Relaxed structures: In4TeSeS2

In In4TeSeS2, every In atom was replaced by Al or Ga. Each began in the structure of In4TeSeS2, and the atoms and the lattice relaxed within its symmetry.

In4TeSeS2 (P3m1), relaxed in PBE+D3(BJ) (VASP):
{"group": "P3m1", "cell": {"a": 4.032, "c": 16.5}, "sites": [["In", "1b", "1/3", "2/3", 0.4192], ["In", "1b", "1/3", "2/3", 0.5893], ["In", "1c", "2/3", "1/3", 0.0762], ["In", "1c", "2/3", "1/3", 0.9077], ["S", "1c", "2/3", "1/3", 0.3523], ["S", "1c", "2/3", "1/3", 0.6554], ["Se", "1a", 0, 0, 0.8296], ["Te", "1a", 0, 0, 0.1704]]}
